Computed properties of Hf4ZrSc3Al12 (P1)

Hf4ZrSc3Al12 was modelled from Zr2Al3 (Fdd2) by making a 4 + 4 superlattice of Zr and Hf (100) planes, then replacing 75% of the Zr by Sc in an ordered pattern.

VASP relaxed the cell in r2SCAN, with PBE PAW potentials (Al, Sc_sv, Zr_sv, Hf_pv), a 450 eV cutoff, Gaussian smearing of 0.1 eV. A copy was also relaxed with PBEsol (VASP).

Computing times, on virtual CPUs of a shared AMD EPYC server
Method | k-points | One run
r2SCAN (VASP) | 6×6×4 | 4.1 min on 16 CPUs
PBEsol (VASP) | 6×6×4 | 3.2 min on 12 CPUs
One run is the wall time to compute the 20-atom cell from scratch, at fixed geometry with those k-points, plus any analysis of its bands, orbitals and charges, which differs between methods.

The density of states is a broadened average over interpolated bands, and can be 20% or more from the value at the Fermi level itself.

Property | Method and value
Formation energy (eV/atom) | r2SCAN gives −0.469, PBEsol gives −0.425
Volume per atom (Å³) | r2SCAN gives 18.43, PBEsol gives 18.20
Density of states within 0.4 eV of E_F (states/eV per atom) | r2SCAN gives 0.60, PBEsol gives 0.65

It has no band gap in r2SCAN, and the states at the Fermi level are mainly Hf d and Sc d.

At 0 K, the machine-learned potential PET-OMat-S finds no imaginary vibration in a supercell of 80 atoms. Its r2SCAN energy of mixing from HfZrAl3 and HfScAl3 in the C2 structure is +5 meV/atom.

The crystal is triclinic (P1). Its primitive cell in fractional coordinates:
a, b, c = 5.544, 7.468, 9.579 Å; α, β, γ = 90.07°, 89.98°, 111.68°
Al 0.1355 0.9986 0.0041
Al 0.6427 0.002 0.4932
Al 0.1364 0.5019 0.2518
Al 0.6437 0.4973 0.7487
Al 0.3935 0.7687 0.0709
Al 0.8929 0.7688 0.5665
Al 0.1259 0.233 0.4313
Al 0.6195 0.2279 0.933
Al 0.3925 0.2714 0.1829
Al 0.8928 0.266 0.679
Al 0.6231 0.7298 0.3162
Al 0.1207 0.7322 0.8208
Hf 0.8058 0.6056 0.0704
Hf 0.6967 0.3924 0.4311
Hf 0.8022 0.1085 0.1853
Hf 0.1945 0.8961 0.3165
Sc 0.3024 0.6071 0.5677
Sc 0.197 0.3946 0.933
Sc 0.6982 0.8938 0.8192
Zr 0.3074 0.1044 0.6783